Relaxed structures: GdAgCu4

In GdAgCu4, one Cu atom in 16 was replaced by Li, Mn or Au. All runs used one cell of 24 atoms, in which the atoms and the lattice relaxed.

GdAgCu4 (F-43m), spin-polarized, relaxed in PBEsol:
{"group": "F-43m", "cell": {"a": 7.053}, "sites": [["Ag", "4c", 0.25, 0.25, 0.25], ["Cu", "16e", 0.1239, 0.1239, 0.6239], ["Gd", "4a", 0, 0, 0]]}

GdAgCu4 (F-43m), spin-polarized, relaxed in HSE06:
{"group": "F-43m", "cell": {"a": 7.202}, "sites": [["Ag", "4c", 0.25, 0.25, 0.25], ["Cu", "16e", 0.1237, 0.1237, 0.6237], ["Gd", "4a", 0, 0, 0]]}

Li substituting for Cu in GdAgCu4 (F-43m), 1 in 16, spin-polarized, relaxed in PBEsol:
{"group": "R3m", "cell": {"a": 9.959, "c": 12.317}, "sites": [["Ag", "3a", 0, 0, 0.7522], ["Ag", "9b", 0.1678, 0.3357, 0.0834], ["Cu", "9b", 0.0828, 0.1656, 0.5422], ["Cu", "9b", 0.1668, 0.3336, 0.7093], ["Cu", "9b", 0.168, 0.084, 0.2068], ["Cu", "18c", 0.0018, 0.2512, 0.8745], ["Gd", "3a", 0, 0, 0.0009], ["Gd", "9b", 0.1687, 0.3374, 0.3324], ["Li", "3a", 0, 0, 0.3779]]}

Li substituting for Cu in GdAgCu4 (F-43m), 1 in 16, spin-polarized, relaxed in HSE06:
{"group": "R3m", "cell": {"a": 10.185, "c": 12.543}, "sites": [["Ag", "3a", 0, 0, 0.752], ["Ag", "9b", 0.1678, 0.3357, 0.083], ["Cu", "9b", 0.0829, 0.1659, 0.5418], ["Cu", "9b", 0.1669, 0.3337, 0.7097], ["Cu", "9b", 0.1684, 0.0842, 0.2074], ["Cu", "18c", 0.0019, 0.251, 0.8744], ["Gd", "3a", 0, 0, 0.0008], ["Gd", "9b", 0.1693, 0.3386, 0.332], ["Li", "3a", 0, 0, 0.3792]]}

Mn substituting for Cu in GdAgCu4 (F-43m), 1 in 16, spin-polarized, relaxed in PBEsol:
{"group": "R3m", "cell": {"a": 10.009, "c": 12.226}, "sites": [["Ag", "3a", 0, 0, 0.2486], ["Ag", "9b", 0.0022, 0.5011, 0.2503], ["Cu", "9b", 0.001, 0.5005, 0.6236], ["Cu", "9b", 0.0848, 0.1696, 0.7914], ["Cu", "9b", 0.1667, 0.0834, 0.4592], ["Cu", "18c", 0.0848, 0.4169, 0.7921], ["Gd", "3a", 0, 0, 0.998], ["Gd", "9b", 0.0043, 0.5021, 0.001], ["Mn", "3a", 0, 0, 0.6244]]}

Mn substituting for Cu in GdAgCu4 (F-43m), 1 in 16, spin-polarized, relaxed in HSE06:
{"group": "R3m", "cell": {"a": 10.209, "c": 12.613}, "sites": [["Ag", "3a", 0, 0, 0.7519], ["Ag", "9b", 0.1678, 0.3356, 0.0832], ["Cu", "9b", 0.0837, 0.1673, 0.5426], ["Cu", "9b", 0.1676, 0.3352, 0.7099], ["Cu", "9b", 0.1702, 0.0851, 0.2069], ["Cu", "18c", 0.002, 0.2503, 0.8743], ["Gd", "3a", 0, 0, 0.0013], ["Gd", "9b", 0.1705, 0.341, 0.332], ["Mn", "3a", 0, 0, 0.3772]]}

Au substituting for Cu in GdAgCu4 (F-43m), 1 in 16, spin-polarized, relaxed in PBEsol:
{"group": "R3m", "cell": {"a": 10.043, "c": 12.298}, "sites": [["Ag", "3a", 0, 0, 0.25], ["Ag", "9b", 0.1702, 0.3403, 0.5827], ["Au", "3a", 0, 0, 0.6235], ["Cu", "9b", 0, 0.5, 0.624], ["Cu", "9b", 0.0851, 0.1703, 0.7972], ["Cu", "9b", 0.1678, 0.0839, 0.453], ["Cu", "18c", 0.0843, 0.4161, 0.7924], ["Gd", "3a", 0, 0, 0.0029], ["Gd", "9b", 0.0005, 0.5002, 0.9995]]}

Au substituting for Cu in GdAgCu4 (F-43m), 1 in 16, spin-polarized, relaxed in HSE06:
{"group": "R3m", "cell": {"a": 10.246, "c": 12.555}, "sites": [["Ag", "3a", 0, 0, 0.7496], ["Ag", "9b", 0.0065, 0.5032, 0.7507], ["Au", "3a", 0, 0, 0.3766], ["Cu", "9b", 0.0001, 0.5, 0.376], ["Cu", "9b", 0.0837, 0.1673, 0.5466], ["Cu", "9b", 0.1705, 0.0852, 0.2031], ["Cu", "18c", 0.0017, 0.2506, 0.8741], ["Gd", "3a", 0, 0, 0.9972], ["Gd", "9b", 0.0005, 0.5003, 0.0008]]}
